Pd5Zn6 (C2/m)

The starting structure is a calculated one from the Alexandria database (agm005537484).

The geometry is from r2SCAN (our DFT code, 500 eV cutoff) under symmetry constraints. Values from PBEsol (our DFT code) and the machine-learned potential PET-OMat-S follow a separate relaxation.

Computing times, on virtual CPUs of a shared AMD EPYC server
Method | k-points | One run
r2SCAN (our DFT code) | 6×6×9 | 1.9 min on 1 CPU
r2SCAN (VASP) | 6×6×9 | not given
PBEsol (our DFT code) | 6×6×9 | 87 s on 1 CPU
r2SCAN+D3(BJ) (our DFT code) | 6×6×9 | 57 s on 1 CPU
HSE06 (our DFT code) | 6×6×9 | 1.9 min on 12 CPUs
HISS (our DFT code) | 6×6×9 | 1.7 min on 12 CPUs
PET-OMat-S | n/a | under 1 s on 1 CPU
One run is the wall time to compute the 11-atom cell from scratch, at fixed geometry with those k-points, plus any analysis of its bands, orbitals and charges, which differs between methods.

To within 0.02 Å, the relaxed crystal has the higher symmetry Immm. In a test of crystals so near a higher symmetry, about one in twenty had stopped over 1 meV per atom short of its minimum. The density of states is a broadened average over interpolated bands, and can be 20% or more from the value at the Fermi level itself. The k-mesh alone can make changes of about 3% in the density of states, so its trend here is hardly resolved.

data_Pd5Zn6
_symmetry_space_group_name_H-M 'C2/m'
_symmetry_Int_Tables_number 12
_cell_length_a 7.251
_cell_length_b 12.86
_cell_length_c 4.297
_cell_angle_alpha 90
_cell_angle_beta 126.29
_cell_angle_gamma 90
loop_
_atom_site_label
_atom_site_fract_x
_atom_site_fract_y
_atom_site_fract_z
Zn1 0.7287 0 0.229
Zn2 0.261 0.161 0.2611
Pd1 0 0 0
Pd2 0 0.3273 0
Pd3 0 0.1611 0.5

Formation energy (eV/atom): r2SCAN gives −0.518, PBEsol gives −0.490, PET-OMat-S gives −0.497
Volume per atom (Å³): r2SCAN gives 14.68, PBEsol gives 14.42, PET-OMat-S gives 15.27
Bulk modulus (GPa): PBEsol gives 140, PET-OMat-S gives 114
Density of states within 0.4 eV of E_F (states/eV per atom): r2SCAN gives 0.29, PBEsol gives 0.31
Shear modulus (GPa): PBEsol gives 38, PET-OMat-S gives 34
Debye temperature from elasticity (K): PBEsol gives 275, PET-OMat-S gives 260

It has no band gap in r2SCAN. It has none in HSE06 or HISS either.

At 0 K, PBEsol finds no imaginary vibration at the zone centre.